Relaxed structures: La2MnRh4Ge3

One point defect at a time was put into La2MnRh4Ge3: Rh vacancy (site 3 of 3); C interstitial. The perfect cell has 30 atoms. Its lattice was held, and the atoms relaxed.

A neutral Rh vacancy (site 3 of 3) in La2MnRh4Ge3 (P-4m2), 30-atom cell, spin-polarized, not the ground state, relaxed in r2SCAN:
29
Lattice="4.2117 -4.2117 0 8.4234 4.2117 0 0 0 10.4958" pbc="T T T"
Ge 6.364 2.094 0.019
Ge 10.483 2.118 0.019
Rh 6.338 -0.053 1.416
Rh 10.529 0 1.432
Rh 2.085 0.053 1.416
La 4.183 -2.17 2.539
La 8.452 -2.042 2.539
La 8.423 2.106 2.723
Ge 2.141 0.018 3.926
Ge 6.282 -0.018 3.926
Ge 10.529 0 3.954
Rh 4.229 -4.186 5.249
Rh 8.406 -0.026 5.249
Rh 2.133 -2.094 5.258
Rh 6.318 -2.106 5.275
Rh 4.212 0 5.288
Rh 6.29 2.094 5.258
Ge 8.423 2.106 6.483
Ge 4.217 -2.102 6.619
Ge 4.206 2.102 6.619
La 2.12 0.019 7.895
La 6.304 -0.019 7.895
La 10.529 0 7.872
Rh 4.147 -2.223 9.117
Rh 8.488 -1.988 9.117
Ge 6.318 -2.106 10.425
Mn 8.427 0.36 10.425
Mn 8.42 3.852 10.425
Mn 4.212 0 10.48

A neutral Rh vacancy (site 3 of 3) in La2MnRh4Ge3 (P-4m2), 30-atom cell, spin-polarized, not the ground state, relaxed in PBEsol:
29
Lattice="4.1688 -4.1688 0 8.3377 4.1688 0 0 0 10.3807" pbc="T T T"
Rh 2.067 0.026 1.373
Rh 6.271 -0.026 1.373
Rh 10.422 0 1.389
La 4.13 -2.152 2.48
La 8.376 -2.017 2.48
La 8.338 2.084 2.678
Ge 2.118 0.021 3.863
Ge 6.219 -0.021 3.863
Ge 10.422 0 3.899
Rh 4.187 -4.143 5.2
Rh 2.109 -2.071 5.207
Rh 6.253 -2.084 5.223
Rh 4.169 0 5.23
Rh 8.32 -0.026 5.2
Rh 6.229 2.071 5.207
Ge 8.338 2.084 6.456
Ge 4.173 -2.076 6.571
Ge 4.164 2.076 6.571
La 2.092 0.017 7.837
La 6.246 -0.017 7.837
La 10.422 0 7.806
Rh 4.101 -2.199 9.056
Rh 8.406 -1.97 9.056
Ge 6.253 -2.084 10.326
Mn 8.341 0.392 10.306
Mn 8.334 3.777 10.306
Mn 4.169 0 10.366
Ge 6.365 2.078 10.36
Ge 10.311 2.091 10.36

A neutral C interstitial in La2MnRh4Ge3 (P-4m2), 30-atom cell, spin-polarized, not the ground state, relaxed in r2SCAN:
31
Lattice="4.2117 -4.2117 0 8.4234 4.2117 0 0 0 10.4958" pbc="T T T"
Rh 2.026 -0.012 1.367
Rh 6.318 0 1.415
Rh 10.609 0.012 1.367
C 0 0 1.483
La 4.21 -1.978 2.621
La 8.425 1.978 2.621
La 4.212 2.106 2.566
Ge 2.095 0.02 3.905
Ge 6.318 0 3.923
Ge 10.54 -0.02 3.905
Rh 2.106 -2.106 5.187
Rh 6.326 -2.104 5.215
Rh 0 0 5.226
Rh 4.208 0.009 5.226
Rh 8.428 -0.009 5.226
Rh 6.309 2.104 5.215
Ge 4.21 -2.108 6.501
Ge 4.212 2.106 6.533
Ge 8.426 2.108 6.501
La 2.129 0.004 7.823
La 6.318 0 7.848
La 10.506 -0.004 7.823
Rh 4.215 -2.034 8.968
Rh 8.421 2.034 8.968
Rh 4.212 2.106 9.019
Mn 0 0 10.195
Ge 2.106 -2.106 10.404
Ge 6.32 -2.092 10.444
Ge 6.315 2.092 10.444
Mn 4.193 0.019 10.491
Mn 8.442 -0.019 10.491

A neutral C interstitial in La2MnRh4Ge3 (P-4m2), 30-atom cell, spin-polarized, not the ground state, relaxed in PBEsol:
31
Lattice="4.1688 -4.1688 0 8.3377 4.1688 0 0 0 10.3807" pbc="T T T"
Mn 4.153 0.021 0.005
Mn 8.354 -0.021 0.005
Rh 2.026 -0.007 1.327
Rh 10.48 0.007 1.327
C 0 0 1.397
Rh 6.253 0 1.36
La 4.169 2.084 2.525
La 4.162 -1.972 2.584
La 8.345 1.972 2.584
Ge 2.075 0.02 3.837
Ge 6.253 0 3.849
Ge 10.432 -0.02 3.837
Rh 2.084 -2.084 5.137
Rh 6.262 -2.079 5.16
Rh 0 0 5.161
Rh 4.165 0.009 5.17
Rh 8.342 -0.009 5.17
Rh 6.244 2.079 5.16
Ge 4.17 -2.09 6.459
Ge 4.169 2.084 6.491
Ge 8.337 2.09 6.459
La 2.109 0.002 7.75
La 10.398 -0.002 7.75
La 6.253 0 7.773
Rh 4.162 -1.999 8.916
Rh 8.344 1.999 8.916
Rh 4.169 2.084 8.969
Mn 0 0 10.049
Ge 2.084 -2.084 10.307
Ge 6.243 -2.08 10.33
Ge 6.263 2.08 10.33
